Relaxed structures: Sb4S3SeTe2

Sheets with different numbers of (001) layers were taken from layered Sb4S3SeTe2, stacked as in the bulk. Indices refer to the conventional cell of the ordered crystal (Pm). Each sheet stands free in vacuum, and its atoms and in-plane lattice relaxed.

A sheet of Sb4S3SeTe2 (Pm), 1 layer, relaxed in PBE+D3(BJ):
10
Lattice="4.0227 0 0 0 6.9465 0 0 0 19.9607" pbc="T T F"
Se 2.011 1.209 6.492
S 0 4.638 6.488
Sb 2.011 5.73 7.883
Sb 0 2.436 8.013
S 2.011 3.482 9.836
Te 0 0.004 9.895
Sb 0 4.47 11.699
Sb 2.011 1.249 11.866
S 0 2.324 13.283
Te 2.011 5.719 13.486

A sheet of Sb4S3SeTe2 (Pm), 2 layers, relaxed in PBE+D3(BJ):
20
Lattice="4.031 0 0 0 6.9577 0 0 0 29.4147" pbc="T T F"
Se 2.016 1.226 6.465
S 0 4.663 6.47
Sb 2.016 5.755 7.863
Sb 0 2.459 7.974
S 2.016 3.512 9.784
Te 0 0.026 9.875
Sb 0 4.494 11.649
Sb 2.016 1.281 11.838
S 0 2.341 13.265
Te 2.016 5.748 13.429
Se 2.016 3.39 15.976
S 0 6.881 15.98
Sb 2.016 0.984 17.391
Sb 0 4.632 17.501
S 2.016 5.679 19.324
Te 0 2.218 19.38
Sb 0 6.681 21.188
Sb 2.016 3.465 21.346
S 0 4.543 22.759
Te 2.016 0.979 22.963

A sheet of Sb4S3SeTe2 (Pm), 3 layers, relaxed in PBE+D3(BJ):
30
Lattice="4.034 0 0 0 6.9632 0 0 0 38.8686" pbc="T T F"
Se 2.017 1.238 6.456
S 0 4.679 6.461
Sb 2.017 5.771 7.852
Sb 0 2.472 7.965
S 2.017 3.527 9.773
Te 0 0.038 9.863
Sb 0 4.509 11.639
Sb 2.017 1.295 11.823
S 0 2.356 13.249
Te 2.017 5.766 13.416
Se 2.017 3.406 15.947
S 0 6.905 15.957
Sb 2.017 1.001 17.368
Sb 0 4.654 17.464
S 2.017 5.707 19.271
Te 0 2.242 19.361
Sb 0 6.704 21.145
Sb 2.017 3.499 21.318
S 0 4.561 22.744
Te 2.017 1.002 22.913
S 0 2.139 25.446
Se 2.017 5.606 25.446
Sb 2.017 3.199 26.859
Sb 0 6.85 26.97
S 2.017 0.935 28.788
Te 0 4.435 28.844
Sb 0 1.937 30.652
Sb 2.017 5.683 30.81
S 0 6.762 32.22
Te 2.017 3.195 32.424
